Relaxed structures: La2Zn3InAl4

One point defect at a time was put into La2Zn3InAl4: In-on-Zn antisite (4-fold site); Al-on-La antisite; In-on-La antisite. The perfect cell has 30 atoms. Its lattice was held, and the atoms relaxed.

La2Zn3InAl4 (P-4m2), relaxed in PBEsol:
{"group": "P-4m2", "cell": {"a": 4.294, "c": 10.961}, "sites": [["Al", "1c", 0.5, 0.5, 0.5], ["Al", "1d", 0, 0, 0.5], ["Al", "2g", 0, 0.5, 0.1465], ["In", "1b", 0.5, 0.5, 0], ["La", "2g", 0, 0.5, 0.7452], ["Zn", "1a", 0, 0, 0], ["Zn", "2g", 0, 0.5, 0.3696]]}

A neutral In-on-Zn antisite (4-fold site) in La2Zn3InAl4 (P-4m2), 30-atom cell, relaxed in r2SCAN:
{"group": "C222", "cell": {"a": 6.13, "b": 18.389, "c": 11.044}, "sites": [["Al", "2c", 0, 0.5, 0.5], ["Al", "2d", 0, 0, 0.5], ["Al", "4h", 0, 0.1666, 0.5], ["Al", "4h", 0, 0.3336, 0.5], ["Al", "4k", 0.25, 0.25, 0.1489], ["Al", "8l", 0.238, 0.4119, 0.851], ["In", "2a", 0, 0, 0], ["In", "2b", 0, 0.5, 0], ["In", "4g", 0, 0.1698, 0], ["La", "4k", 0.25, 0.25, 0.7426], ["La", "8l", 0.2476, 0.0831, 0.2569], ["Zn", "4g", 0, 0.3316, 0], ["Zn", "4k", 0.25, 0.25, 0.3714], ["Zn", "8l", 0.2499, 0.4169, 0.6287]]}

A neutral In-on-Zn antisite (4-fold site) in La2Zn3InAl4 (P-4m2), 30-atom cell, relaxed in PBEsol:
{"group": "C222", "cell": {"a": 6.072, "b": 18.216, "c": 10.961}, "sites": [["Al", "2c", 0, 0.5, 0.5], ["Al", "2d", 0, 0, 0.5], ["Al", "4h", 0, 0.1666, 0.5], ["Al", "4h", 0, 0.3336, 0.5], ["Al", "4k", 0.25, 0.25, 0.1499], ["Al", "8l", 0.2372, 0.4117, 0.85], ["In", "2a", 0, 0, 0], ["In", "2b", 0, 0.5, 0], ["In", "4g", 0, 0.1697, 0], ["La", "4k", 0.25, 0.25, 0.7428], ["La", "8l", 0.2471, 0.083, 0.2564], ["Zn", "4g", 0, 0.3315, 0], ["Zn", "4k", 0.25, 0.25, 0.3715], ["Zn", "8l", 0.25, 0.417, 0.6286]]}

A neutral Al-on-La antisite in La2Zn3InAl4 (P-4m2), 30-atom cell, relaxed in r2SCAN:
30
Lattice="-4.3343 -4.3343 0 -4.3343 8.6686 0 0 0 -11.0441" pbc="T T T"
Zn -4.278 0.079 -11.007
In -2.11 2.246 -11.005
In -6.444 2.536 -10.938
In -6.445 6.29 -10.938
Al -1.978 -0.067 -9.461
Al -6.577 0.225 -9.461
Al -8.021 3.379 -8.583
Al -4.87 5.447 -8.584
La -4.288 -2.056 -8.264
La -4.266 2.213 -8.264
Zn -6.438 0.062 -6.974
Zn -2.117 0.095 -6.974
Zn -6.445 4.413 -6.927
Al -2.101 -2.066 -5.553
Al -6.454 2.224 -5.554
Al -4.291 -4.265 -5.549
Al -4.277 0.079 -5.527
Al -2.11 2.246 -5.534
Al -4.264 4.423 -5.549
Zn -4.271 -2.089 -4.073
Zn -4.284 2.246 -4.073
Zn -4.278 6.58 -4.075
La -6.453 0.079 -2.854
La -2.101 0.079 -2.853
La -6.445 4.413 -2.923
Al -4.247 -2.058 -1.569
Al -4.308 2.215 -1.569
Al -4.277 6.58 -1.574
Zn -4.27 -4.241 -0.076
Zn -4.285 4.398 -0.077

A neutral Al-on-La antisite in La2Zn3InAl4 (P-4m2), 30-atom cell, relaxed in PBEsol:
30
Lattice="-4.2936 -4.2936 0 -4.2936 8.5872 0 0 0 -10.9607" pbc="T T T"
Zn -4.236 0.078 -10.922
In -2.091 2.223 -10.927
In -6.371 2.544 -10.843
In -6.398 6.197 -10.841
Al -1.975 -0.072 -9.4
Al -6.498 0.226 -9.401
Al -7.939 3.357 -8.515
Al -4.826 5.387 -8.513
La -4.253 -2.037 -8.197
La -4.222 2.193 -8.197
Zn -6.38 0.061 -6.939
Zn -2.096 0.096 -6.937
Zn -6.384 4.372 -6.863
Al -4.256 -4.224 -5.499
Al -2.075 -2.04 -5.511
Al -4.238 0.078 -5.49
Al -6.4 2.197 -5.511
Al -2.091 2.226 -5.491
Al -4.219 4.38 -5.499
Zn -4.23 -2.065 -4.045
Zn -4.245 2.222 -4.046
Zn -4.238 6.519 -4.031
La -6.384 4.372 -2.882
La -6.396 0.074 -2.822
La -2.079 0.082 -2.823
Al -4.203 -2.026 -1.576
Al -4.271 2.183 -1.577
Al -4.238 6.518 -1.556
Zn -4.248 -4.194 -0.088
Zn -4.227 4.349 -0.087

A neutral In-on-La antisite in La2Zn3InAl4 (P-4m2), 30-atom cell, relaxed in r2SCAN:
30
Lattice="-4.3343 -4.3343 0 -4.3343 8.6686 0 0 0 -11.0441" pbc="T T T"
Zn -4.334 0 -11.006
In -2.167 2.167 -11.016
Al -2.064 -0.063 -9.439
Al -6.501 4.334 -9.411
Al -2.27 4.398 -9.439
La -4.336 -2.145 -8.246
La -4.333 2.145 -8.246
In -4.334 6.501 -8.014
Zn -2.167 0.009 -6.965
Zn -2.167 4.326 -6.965
Zn -6.501 4.334 -6.939
Al -2.186 -2.151 -5.513
Al -4.334 0 -5.536
Al -0.013 0.026 -5.508
Al -6.483 2.151 -5.513
Al -2.167 2.167 -5.534
Al -4.321 4.308 -5.508
Zn -4.351 -2.146 -4.072
Zn -4.317 2.146 -4.072
Zn -4.334 6.501 -4.085
La -2.153 -0.006 -2.851
La -6.501 4.334 -2.86
La -2.182 4.341 -2.851
Al -4.353 -2.13 -1.617
Al -4.316 2.13 -1.617
Al -4.334 6.501 -1.611
Zn -4.319 -4.308 -0.069
Zn -4.349 4.308 -0.069
In -6.489 2.194 -0.022
In -6.514 6.475 -0.022

A neutral In-on-La antisite in La2Zn3InAl4 (P-4m2), 30-atom cell, relaxed in PBEsol:
30
Lattice="-4.2936 -4.2936 0 -4.2936 8.5872 0 0 0 -10.9607" pbc="T T T"
Zn -4.294 0 -10.913
In -2.147 2.147 -10.928
Al -2.041 -0.065 -9.359
Al -2.253 4.359 -9.359
Al -6.44 4.294 -9.326
La -4.298 -2.122 -8.182
La -4.289 2.122 -8.182
In -4.294 6.44 -8
Zn -2.15 0.011 -6.912
Zn -6.44 4.294 -6.879
Zn -2.143 4.283 -6.912
Al -2.167 -2.129 -5.468
Al -4.294 0 -5.49
Al -0.015 0.027 -5.464
Al -6.421 2.129 -5.468
Al -2.147 2.147 -5.488
Al -4.278 4.267 -5.464
Zn -4.294 6.44 -4.056
Zn -4.31 -2.126 -4.041
Zn -4.277 2.126 -4.041
La -2.132 -0.006 -2.822
La -6.44 4.294 -2.832
La -2.162 4.3 -2.822
Al -4.316 -2.104 -1.614
Al -4.271 2.104 -1.614
Al -4.294 6.44 -1.61
Zn -4.276 -4.266 -0.074
Zn -4.312 4.266 -0.074
In -6.424 2.176 -0.026
In -6.456 6.411 -0.026
